Relaxed structures: Ca2IrZn6

Films of Ca2IrZn6 with (0001) faces were cut to different thicknesses. Each has the bulk's composition, and bare surfaces. Indices refer to the conventional cell of the ordered crystal (P-3m1). The in-plane lattice was held at the bulk's, and all atoms relaxed.

The (0001) surface of Ca2IrZn6 (P-3m1), 6.0 Å film, relaxed in r2SCAN (VASP):
9
Lattice="5.5378 0 0 -2.7689 4.7959 0 0 0 16.9655" pbc="T T F"
Zn 0 1.622 6.475
Zn -1.364 3.985 6.475
Zn 1.364 3.985 6.475
Ca 2.769 1.599 7.807
Ir 0 0 8.483
Ca 0 3.197 9.159
Zn 1.405 0.811 10.49
Zn 4.133 0.811 10.49
Zn 2.769 3.173 10.49

The (0001) surface of Ca2IrZn6 (P-3m1), 6.0 Å film, relaxed in PBEsol (GPAW):
9
Lattice="5.4973 0 0 -2.7486 4.7608 0 0 0 16.9655" pbc="T T F"
Zn 0 1.614 6.481
Zn -1.351 3.954 6.481
Zn 1.351 3.954 6.481
Ca 2.749 1.587 7.816
Ir 0 0 8.483
Ca 0 3.174 9.15
Zn 1.398 0.807 10.485
Zn 4.099 0.807 10.485
Zn 2.749 3.147 10.485

The (0001) surface of Ca2IrZn6 (P-3m1), 11.9 Å film, relaxed in PBEsol (GPAW):
18
Lattice="5.4973 0 0 -2.7486 4.7608 0 0 0 22.9337" pbc="T T F"
Zn 0 1.653 6.497
Zn -1.317 3.934 6.497
Zn 1.317 3.934 6.497
Ca 2.749 1.587 7.816
Ir 0 0 8.406
Ca 0 3.174 9.288
Zn 1.41 0.814 10.462
Zn 4.088 0.814 10.462
Zn 2.749 3.133 10.462
Zn 0 1.628 12.471
Zn -1.339 3.947 12.471
Zn 1.339 3.947 12.471
Ca 2.749 1.587 13.645
Ir 0 0 14.528
Ca 0 3.174 15.118
Zn 1.431 0.826 16.437
Zn 4.066 0.826 16.437
Zn 2.749 3.108 16.437

The (0001) surface of Ca2IrZn6 (P-3m1), 17.9 Å film, relaxed in r2SCAN (VASP):
27
Lattice="5.5378 0 0 -2.7689 4.7959 0 0 0 28.902" pbc="T T F"
Zn 0 1.664 6.421
Zn -1.328 3.964 6.421
Zn 1.328 3.964 6.421
Ca 2.769 1.599 7.741
Ir 0 0 8.335
Ca 0 3.197 9.237
Zn 1.418 0.818 10.41
Zn 4.12 0.818 10.41
Zn 2.769 3.159 10.41
Zn 0 1.651 12.448
Zn -1.339 3.97 12.448
Zn 1.339 3.97 12.448
Ca 2.769 1.599 13.681
Ir 0 0 14.451
Ca 0 3.197 15.221
Zn 1.43 0.826 16.454
Zn 4.108 0.826 16.454
Zn 2.769 3.145 16.454
Zn 0 1.637 18.492
Zn -1.351 3.977 18.492
Zn 1.351 3.977 18.492
Ca 2.769 1.599 19.665
Ir 0 0 20.567
Ca 0 3.197 21.161
Zn 1.441 0.832 22.481
Zn 4.097 0.832 22.481
Zn 2.769 3.132 22.481

The (0001) surface of Ca2IrZn6 (P-3m1), 17.9 Å film, relaxed in PBEsol (GPAW):
27
Lattice="5.4973 0 0 -2.7486 4.7608 0 0 0 28.902" pbc="T T F"
Zn 0 1.651 6.485
Zn -1.319 3.936 6.485
Zn 1.319 3.936 6.485
Ca 2.749 1.587 7.804
Ir 0 0 8.406
Ca 0 3.174 9.277
Zn 1.413 0.816 10.456
Zn 4.084 0.816 10.456
Zn 2.749 3.129 10.456
Zn 0 1.646 12.467
Zn -1.323 3.938 12.467
Zn 1.323 3.938 12.467
Ca 2.749 1.587 13.686
Ir 0 0 14.451
Ca 0 3.174 15.216
Zn 1.426 0.823 16.435
Zn 4.071 0.823 16.435
Zn 2.749 3.114 16.435
Zn 0 1.632 18.446
Zn -1.336 3.945 18.446
Zn 1.336 3.945 18.446
Ca 2.749 1.587 19.625
Ir 0 0 20.496
Ca 0 3.174 21.098
Zn 1.429 0.825 22.417
Zn 4.068 0.825 22.417
Zn 2.749 3.11 22.417
